Relaxed structures: Ti2Mo2S5Se3

Shear strain was applied to Ti2Mo2S5Se3 between [11-20] and [1-100]. The strain is the decrease of the right angle between them, in hundredths of a radian. Only the atoms relaxed in the strained cells.

Ti2Mo2S5Se3 (P3m1), relaxed in rVV10 (our DFT code):
{"group": "P3m1", "cell": {"a": 3.341, "c": 25.025}, "sites": [["Mo", "1c", "2/3", "1/3", 0.38], ["Mo", "1c", "2/3", "1/3", 0.8739], ["S", "1a", 0, 0, 0.4405], ["S", "1a", 0, 0, 0.8126], ["S", "1a", 0, 0, 0.9354], ["S", "1c", "2/3", "1/3", 0.1879], ["S", "1c", "2/3", "1/3", 0.5608], ["Se", "1a", 0, 0, 0.3118], ["Se", "1c", "2/3", "1/3", 0.0605], ["Se", "1c", "2/3", "1/3", 0.6881], ["Ti", "1a", 0, 0, 0.1296], ["Ti", "1a", 0, 0, 0.6189]]}

Ti2Mo2S5Se3 (P3m1), relaxed in HSE06+D3(BJ) (our DFT code):
{"group": "P3m1", "cell": {"a": 3.237, "c": 24.037}, "sites": [["Mo", "1c", "2/3", "1/3", 0.3794], ["Mo", "1c", "2/3", "1/3", 0.8742], ["S", "1a", 0, 0, 0.4416], ["S", "1a", 0, 0, 0.8113], ["S", "1a", 0, 0, 0.9371], ["S", "1c", "2/3", "1/3", 0.1894], ["S", "1c", "2/3", "1/3", 0.5595], ["Se", "1a", 0, 0, 0.3101], ["Se", "1c", "2/3", "1/3", 0.0591], ["Se", "1c", "2/3", "1/3", 0.6897], ["Ti", "1a", 0, 0, 0.129], ["Ti", "1a", 0, 0, 0.6197]]}

Ti2Mo2S5Se3 (P3m1), relaxed in LDA (CP2K):
{"group": "P3m1", "cell": {"a": 3.239, "c": 24.195}, "sites": [["Mo", "1c", "2/3", "1/3", 0.3805], ["Mo", "1c", "2/3", "1/3", 0.8737], ["S", "1a", 0, 0, 0.4423], ["S", "1a", 0, 0, 0.8109], ["S", "1a", 0, 0, 0.9365], ["S", "1c", "2/3", "1/3", 0.1891], ["S", "1c", "2/3", "1/3", 0.5594], ["Se", "1a", 0, 0, 0.3108], ["Se", "1c", "2/3", "1/3", 0.0593], ["Se", "1c", "2/3", "1/3", 0.6891], ["Ti", "1a", 0, 0, 0.1294], ["Ti", "1a", 0, 0, 0.6188]]}

Ti2Mo2S5Se3 (P3m1), +1.12% shear strain between [11-20] and [1-100], relaxed in r2SCAN+D3(BJ) (our DFT code):
12
Lattice="1.6628 2.8616 0 1.6309 -2.8432 0 0 0 -24.8785" pbc="T T T"
S 0.007 0 -23.26
Mo 1.656 0.96 -21.744
S 0.007 0 -20.23
Se 1.646 0.96 -17.102
Ti 3.293 0.018 -15.408
S 1.643 0.96 -13.962
S 0.004 -0.001 -10.942
Mo 1.653 0.959 -9.446
Se 0.004 -0.001 -7.775
S 1.644 0.96 -4.666
Ti 0.002 0 -3.213
Se 1.647 0.96 -1.523

Ti2Mo2S5Se3 (P3m1), +1.12% shear strain between [11-20] and [1-100], relaxed in rVV10 (our DFT code):
12
Lattice="1.6868 2.9029 0 1.6544 -2.8842 0 0 0 -25.0272" pbc="T T T"
S 0.007 0 -23.41
Mo 1.68 0.974 -21.872
S 0.007 0 -20.336
Se 1.67 0.974 -17.221
Ti 0 0 -15.489
S 1.667 0.974 -14.037
S 0.004 -0.001 -11.025
Mo 1.677 0.973 -9.511
Se 0.004 -0.001 -7.803
S 1.668 0.974 -4.703
Ti 0.002 0 -3.242
Se 1.671 0.974 -1.515

Ti2Mo2S5Se3 (P3m1), +1.12% shear strain between [11-20] and [1-100], relaxed in LDA (CP2K):
12
Lattice="1.6354 2.8145 0 1.604 -2.7964 0 0 0 -24.1954" pbc="T T T"
S 0.007 0 -22.66
Mo 1.628 0.944 -21.14
S 0.007 0 -19.621
Se 1.616 0.945 -16.674
Ti 0.005 0 -14.972
S 1.619 0.944 -13.534
S 0.002 0 -10.703
Mo 1.622 0.944 -9.207
Se 0.001 0 -7.521
S 1.619 0.945 -4.576
Ti 0.005 0 -3.132
Se 1.618 0.944 -1.433

Ti2Mo2S5Se3 (P3m1), +2.25% shear strain between [11-20] and [1-100], relaxed in r2SCAN+D3(BJ) (our DFT code):
12
Lattice="1.6789 2.8709 0 1.6147 -2.8339 0 0 0 -24.8785" pbc="T T T"
S 0.015 0 -23.26
Mo 1.666 0.969 -21.744
S 0.015 0 -20.229
Se 1.643 0.97 -17.102
Ti 3.292 0.038 -15.408
S 1.641 0.97 -13.962
S 0.01 -0.002 -10.943
Mo 1.66 0.968 -9.447
Se 0.009 -0.002 -7.775
S 1.641 0.97 -4.666
Ti 0.002 0.001 -3.213
Se 1.645 0.971 -1.523

Ti2Mo2S5Se3 (P3m1), +2.25% shear strain between [11-20] and [1-100], relaxed in rVV10 (our DFT code):
12
Lattice="1.7032 2.9124 0 1.6381 -2.8748 0 0 0 -25.0272" pbc="T T T"
S 0.014 0 -23.41
Mo 1.689 0.983 -21.872
S 0.013 0 -20.335
Se 1.669 0.984 -17.221
Ti 0 0 -15.489
S 1.664 0.983 -14.037
S 0.01 -0.001 -11.025
Mo 1.684 0.982 -9.511
Se 0.009 -0.001 -7.803
S 1.664 0.984 -4.703
Ti 0.003 0.001 -3.243
Se 1.67 0.984 -1.515

Ti2Mo2S5Se3 (P3m1), +2.25% shear strain between [11-20] and [1-100], relaxed in HSE06+D3(BJ) (our DFT code):
12
Lattice="1.65 2.8214 0 1.5869 -2.785 0 0 0 -24.0233" pbc="T T T"
S 0.015 0 -22.512
Mo 1.637 0.953 -21.001
S 0.015 0 -19.491
Se 1.611 0.954 -16.568
Ti 3.232 0.037 -14.886
S 1.61 0.953 -13.44
S 0.011 -0.003 -10.609
Mo 1.632 0.95 -9.114
Se 0.01 -0.003 -7.449
S 1.615 0.954 -4.551
Ti 0.004 0.002 -3.098
Se 1.618 0.955 -1.42

Ti2Mo2S5Se3 (P3m1), +2.25% shear strain between [11-20] and [1-100], relaxed in LDA (CP2K):
12
Lattice="1.6513 2.8237 0 1.5882 -2.7872 0 0 0 -24.1954" pbc="T T T"
S 0.016 0 -22.66
Mo 1.639 0.954 -21.14
S 0.016 0 -19.621
Se 1.612 0.957 -16.674
Ti 0.008 0.001 -14.971
S 1.614 0.955 -13.533
S 0.003 -0.003 -10.703
Mo 1.625 0.95 -9.206
Se 0.002 -0.003 -7.521
S 1.618 0.954 -4.577
Ti 0.011 0 -3.133
Se 1.616 0.955 -1.433

Ti2Mo2S5Se3 (P3m1), +3.38% shear strain between [11-20] and [1-100], relaxed in r2SCAN+D3(BJ) (our DFT code):
12
Lattice="1.695 2.8802 0 1.5986 -2.8246 0 0 0 -24.8785" pbc="T T T"
S 0.022 -0.001 -23.259
Mo 1.676 0.978 -21.744
S 0.022 -0.001 -20.229
Se 1.64 0.981 -17.102
Ti 3.291 0.057 -15.408
S 1.638 0.979 -13.962
S 0.016 -0.003 -10.943
Mo 1.668 0.976 -9.447
Se 0.015 -0.003 -7.775
S 1.638 0.98 -4.666
Ti 0.001 0.002 -3.213
Se 1.643 0.982 -1.523

Ti2Mo2S5Se3 (P3m1), +3.38% shear strain between [11-20] and [1-100], relaxed in rVV10 (our DFT code):
12
Lattice="1.7195 2.9218 0 1.6217 -2.8653 0 0 0 -25.0272" pbc="T T T"
S 0.02 -0.001 -23.41
Mo 1.698 0.992 -21.872
S 0.02 -0.001 -20.335
Se 1.668 0.995 -17.221
Ti 0.001 0.001 -15.489
S 1.661 0.993 -14.037
S 0.016 -0.002 -11.025
Mo 1.691 0.991 -9.511
Se 0.015 -0.002 -7.803
S 1.66 0.994 -4.703
Ti 0.003 0.002 -3.243
Se 1.669 0.995 -1.515

Ti2Mo2S5Se3 (P3m1), +3.38% shear strain between [11-20] and [1-100], relaxed in HSE06+D3(BJ) (our DFT code):
12
Lattice="1.6658 2.8306 0 1.5711 -2.7759 0 0 0 -24.0233" pbc="T T T"
S 0.022 0 -22.512
Mo 1.646 0.963 -21.001
S 0.021 0 -19.49
Se 1.607 0.963 -16.568
Ti 3.23 0.055 -14.886
S 1.607 0.964 -13.44
S 0.018 -0.005 -10.609
Mo 1.641 0.957 -9.115
Se 0.017 -0.005 -7.449
S 1.614 0.965 -4.551
Ti 0.005 0.003 -3.098
Se 1.616 0.964 -1.421

Ti2Mo2S5Se3 (P3m1), +3.38% shear strain between [11-20] and [1-100], relaxed in LDA (CP2K):
12
Lattice="1.6671 2.8328 0 1.5723 -2.7781 0 0 0 -24.1954" pbc="T T T"
S 0.023 0.001 -22.66
Mo 1.647 0.964 -21.14
S 0.022 0.001 -19.622
Se 1.608 0.97 -16.675
Ti 0.012 0.002 -14.968
S 1.613 0.964 -13.532
S 0.006 -0.006 -10.702
Mo 1.628 0.957 -9.206
Se 0.005 -0.006 -7.521
S 1.618 0.963 -4.578
Ti 0.017 0.001 -3.135
Se 1.614 0.966 -1.433
